Relaxed structures: Pb3ZrTi2O9

In Pb3ZrTi2O9, every Zr atom was replaced by Sn or Hf. Each began in the structure of Pb3ZrTi2O9, and the atoms and the lattice relaxed within its symmetry.

Pb3HfTi2O9 (Pmm2), relaxed in r2SCAN (VASP):
{"group": "Pmm2", "cell": {"a": 3.988, "b": 11.843, "c": 4.217}, "sites": [["Hf", "1d", 0.5, 0.5, 0.5617], ["O", "1b", 0, 0.5, 0.4887], ["O", "1c", 0.5, 0, 0.49], ["O", "1d", 0.5, 0.5, 0.0295], ["O", "2g", 0, 0.1633, 0.4971], ["O", "2h", 0.5, 0.1638, 0.9979], ["O", "2h", 0.5, 0.325, 0.4949], ["Pb", "1a", 0, 0, 0.1246], ["Pb", "2g", 0, 0.3261, 0.1202], ["Ti", "2h", 0.5, 0.1633, 0.578]]}

Pb3HfTi2O9 (Pmm2), relaxed in PBEsol (VASP):
{"group": "Pmm2", "cell": {"a": 3.973, "b": 11.794, "c": 4.187}, "sites": [["Hf", "1d", 0.5, 0.5, 0.5601], ["O", "1b", 0, 0.5, 0.4858], ["O", "1c", 0.5, 0, 0.4904], ["O", "1d", 0.5, 0.5, 0.0314], ["O", "2g", 0, 0.1631, 0.499], ["O", "2h", 0.5, 0.1636, 0.0011], ["O", "2h", 0.5, 0.3247, 0.4954], ["Pb", "1a", 0, 0, 0.1218], ["Pb", "2g", 0, 0.3257, 0.1174], ["Ti", "2h", 0.5, 0.1631, 0.5777]]}
